Relaxed structures: Lu2GaScO6

A uniaxial stress strained Lu2GaScO6 along [1-100]. Positive strain is tensile. The atoms and the rest of the lattice relaxed, so that the only stress is the imposed one.

Lu2GaScO6 (P-6m2), +1.5% uniaxial strain along [1-100], relaxed in LDA (VASP):
{"group": "Amm2", "cell": {"a": 11.724, "b": 3.431, "c": 6.061}, "sites": [["Ga", "2b", 0.5, 0, 0.6651], ["Lu", "4c", 0.2591, 0, 0.9998], ["O", "2a", 0, 0, 0.0033], ["O", "2b", 0.5, 0, 0.997], ["O", "4c", 0.1745, 0, 0.3322], ["O", "4c", 0.3406, 0, 0.6683], ["Sc", "2a", 0, 0, 0.3341]]}

Lu2GaScO6 (P-6m2), +3% uniaxial strain along [1-100], relaxed in LDA (VASP):
{"group": "Amm2", "cell": {"a": 11.654, "b": 3.417, "c": 6.15}, "sites": [["Ga", "2b", 0.5, 0, 0.6635], ["Lu", "4c", 0.2593, 0, 0.9995], ["O", "2a", 0, 0, 0.0062], ["O", "2b", 0.5, 0, 0.9945], ["O", "4c", 0.1751, 0, 0.3313], ["O", "4c", 0.3403, 0, 0.6697], ["Sc", "2a", 0, 0, 0.3349]]}

Lu2GaScO6 (P-6m2), +4.5% uniaxial strain along [1-100], relaxed in LDA (VASP):
{"group": "Amm2", "cell": {"a": 11.58, "b": 3.405, "c": 6.24}, "sites": [["Ga", "2b", 0.5, 0, 0.6616], ["Lu", "4c", 0.2596, 0, 0.9991], ["O", "2a", 0, 0, 0.0088], ["O", "2b", 0.5, 0, 0.9923], ["O", "4c", 0.1758, 0, 0.3308], ["O", "4c", 0.3399, 0, 0.6709], ["Sc", "2a", 0, 0, 0.3358]]}

Lu2GaScO6 (P-6m2), +4.5% uniaxial strain along [1-100], other dimensions held, relaxed in LDA (VASP):
{"group": "Amm2", "cell": {"a": 11.789, "b": 3.447, "c": 6.24}, "sites": [["Ga", "2b", 0.5, 0, 0.6623], ["Lu", "4c", 0.26, 0, 0.999], ["O", "2a", 0, 0, 0.0071], ["O", "2b", 0.5, 0, 0.994], ["O", "4c", 0.1753, 0, 0.3318], ["O", "4c", 0.3407, 0, 0.6696], ["Sc", "2a", 0, 0, 0.3357]]}
